Relaxed structures: Ga8Al3

Films of Ga8Al3 with (100) faces were cut to different thicknesses. Each has the bulk's composition, and bare surfaces. Indices refer to the conventional cell of the ordered crystal (C2/m). On the cubic axes of the simpler crystal in which Al and Ga aren't told apart, (100) is of the type {510}. The in-plane lattice was held at the bulk's, and all atoms relaxed.

The (100) surface of Ga8Al3 (C2/m), 4.3 Å film, relaxed in r2SCAN:
11
Lattice="11.0563 0 0 0 3.9999 0 0 0 16.9036" pbc="T T F"
Ga 1.972 0 6.77
Ga 3.785 2 7.115
Ga 6.055 0 7.169
Ga 10.285 0 7.48
Al 8.057 2 7.658
Al 1.267 2 8.452
Al 5.533 2 9.246
Ga 3.304 0 9.424
Ga 7.534 0 9.734
Ga 9.805 2 9.789
Ga 0.561 0 10.134

The (100) surface of Ga8Al3 (C2/m), 4.3 Å film, relaxed in PBEsol:
11
Lattice="11.0619 0 0 0 4.0013 0 0 0 16.9036" pbc="T T F"
Ga 1.955 0 6.775
Ga 3.837 2.001 7.163
Ga 5.928 0 7.253
Ga 10.226 0 7.467
Al 7.995 2.001 7.548
Al 1.267 2.001 8.452
Ga 3.37 0 9.436
Al 5.602 2.001 9.356
Ga 7.669 0 9.651
Ga 9.76 2.001 9.74
Ga 0.579 0 10.129

The (100) surface of Ga8Al3 (C2/m), 8.5 Å film, relaxed in r2SCAN (doubtful):
22
Lattice="11.0563 0 0 0 3.9999 0 0 0 21.1704" pbc="T T F"
Ga 2.433 0 6.844
Ga 4.335 2 6.862
Ga 6.736 0 7.18
Ga 10.769 0 7.638
Al 8.608 2 7.611
Al 1.836 2 8.535
Ga 4.167 0 8.902
Al 6.091 2 9.059
Ga 8.096 0 9.612
Ga 10.091 2 9.778
Ga 0.918 0 10.192
Ga 2.883 2 10.978
Ga 4.766 0 11.392
Ga 6.76 2 11.558
Al 8.766 0 12.111
Ga 10.689 2 12.269
Al 1.964 0 12.636
Ga 4.087 2 13.532
Al 6.249 0 13.559
Ga 8.121 2 13.99
Ga 10.522 0 14.309
Ga 1.368 2 14.327

The (100) surface of Ga8Al3 (C2/m), 8.5 Å film, relaxed in PBEsol (doubtful: the cells may differ in a second way, such as a distortion that only some of them made, so their differences needn't come from the stated change):
22
Lattice="11.0619 0 0 0 4.0013 0 0 0 21.1704" pbc="T T F"
Ga 2.328 0 6.797
Ga 4.314 2.001 6.882
Ga 6.511 0 7.214
Al 8.468 2.001 7.574
Ga 10.629 0 7.725
Al 1.648 2.001 8.507
Ga 3.947 0 8.939
Al 5.9 2.001 9.178
Ga 7.951 0 9.585
Ga 9.93 2.001 9.821
Ga 0.85 0 10.285
Ga 2.952 2.001 10.886
Ga 4.934 0 11.349
Ga 6.914 2.001 11.585
Al 8.964 0 11.993
Ga 10.917 2.001 12.232
Al 2.155 0 12.663
Ga 4.235 2.001 13.446
Al 6.396 0 13.596
Ga 8.353 2.001 13.957
Ga 10.55 0 14.288
Ga 1.474 2.001 14.374

The (100) surface of Ga8Al3 (C2/m), 12.8 Å film, relaxed in r2SCAN (doubtful):
33
Lattice="11.0563 0 0 0 3.9999 0 0 0 25.4373" pbc="T T F"
Ga 1.984 0 6.62
Ga 3.915 2 6.708
Ga 6.378 0 7.145
Al 8.27 2 7.649
Ga 10.397 0 7.662
Al 1.381 2 8.433
Ga 3.736 0 8.731
Al 5.703 2 9.097
Ga 7.668 0 9.644
Ga 9.804 2 9.869
Ga 0.731 0 10.272
Ga 2.801 2 10.731
Ga 4.932 0 11.148
Ga 7.048 2 11.566
Al 9.231 0 11.87
Ga 0.335 2 12.317
Al 2.534 0 12.719
Ga 4.732 2 13.121
Al 6.892 0 13.568
Ga 9.075 2 13.871
Ga 0.135 0 14.29
Ga 2.266 2 14.706
Ga 4.336 0 15.166
Ga 6.319 2 15.568
Ga 8.455 0 15.793
Al 10.42 2 16.341
Ga 1.331 0 16.707
Al 3.686 2 17.005
Ga 5.727 0 17.775
Al 7.853 2 17.788
Ga 9.745 0 18.292
Ga 1.152 2 18.73
Ga 3.083 0 18.817

The (100) surface of Ga8Al3 (C2/m), 12.8 Å film, relaxed in PBEsol:
33
Lattice="11.0619 0 0 0 4.0013 0 0 0 25.4373" pbc="T T F"
Ga 1.863 0 6.634
Ga 3.842 2.001 6.788
Ga 6.157 0 7.175
Ga 10.244 0 7.712
Al 8.119 2.001 7.656
Al 1.288 2.001 8.446
Ga 3.585 0 8.819
Al 5.592 2.001 9.176
Ga 7.659 0 9.62
Ga 9.782 2.001 9.865
Ga 0.815 0 10.302
Ga 2.936 2.001 10.732
Ga 5.081 0 11.174
Ga 7.171 2.001 11.568
Al 9.306 0 11.859
Ga 0.363 2.001 12.305
Al 2.535 0 12.719
Ga 4.706 2.001 13.132
Al 6.825 0 13.578
Ga 8.961 2.001 13.869
Ga 11.051 0 14.263
Ga 2.133 2.001 14.705
Ga 4.254 0 15.135
Ga 6.35 2.001 15.573
Ga 8.473 0 15.817
Al 10.539 2.001 16.261
Ga 1.485 0 16.619
Al 3.781 2.001 16.991
Ga 5.887 0 17.725
Al 8.012 2.001 17.781
Ga 9.974 0 18.263
Ga 1.227 2.001 18.649
Ga 3.206 0 18.803
